Computed properties of Ti5WZn2 (I4/mmm)

The starting structure is a calculated one from the Alexandria database (agm005961432).

The DFT code relaxed the cell in r2SCAN, with the DFT code's soft PAW datasets, plane waves to 500 eV, Gaussian smearing of 0.1 eV. A copy was also relaxed with the hybrid HSE06, PBEsol and the machine-learned potential PET-OMat-S.

Computing times, on virtual CPUs of a shared AMD EPYC server
Method | k-points | One run
r2SCAN | 8×8×8 | 65 s on 1 CPU
PBEsol | 8×8×8 | 33 s on 1 CPU
r2SCAN+SOC | 8×8×8 | 60 s on 2 CPUs
HSE06 | 7×7×7 | 42 s on 6 CPUs
PET-OMat-S | n/a | under 1 s on 1 CPU
One run is the wall time to compute the 8-atom cell from scratch, at fixed geometry with those k-points, plus any analysis of its bands, orbitals and charges, which differs between methods.

HSE06 tends to make a metal's bands too wide and its moments too large, so a GGA is often nearer to measurement. The density of states is a broadened average over interpolated bands, and can be 20% or more from the value at the Fermi level itself.

Property | r2SCAN | HSE06 | PBEsol | PET-OMat-S
Formation energy (eV/atom) | −0.107 | −0.065 | −0.112 | −0.108
Volume per atom (Å³) | 15.97 | 16.12 | 15.51 | 16.20
Bulk modulus (GPa) | n/a | n/a | n/a | 116
Density of states at E_F (states/eV per atom) | 1.28 | 0.78 | 1.38 | n/a
Highest phonon at Γ (cm⁻¹) | n/a | n/a | 262 | 237

It has no band gap in r2SCAN, and the states at the Fermi level are mainly Ti d. It has none in HSE06 either.

At 0 K, PBEsol finds almost no stiffness against one strain.

data_Ti5WZn2
_symmetry_space_group_name_H-M 'I4/mmm'
_symmetry_Int_Tables_number 139
_cell_length_a 4.493
_cell_length_b 4.493
_cell_length_c 12.653
_cell_angle_alpha 90
_cell_angle_beta 90
_cell_angle_gamma 90
loop_
_atom_site_label
_atom_site_fract_x
_atom_site_fract_y
_atom_site_fract_z
Ti1 0 0 0
Ti2 0 0.5 0.1243
Zn1 0 0 0.2494
W1 0 0 0.5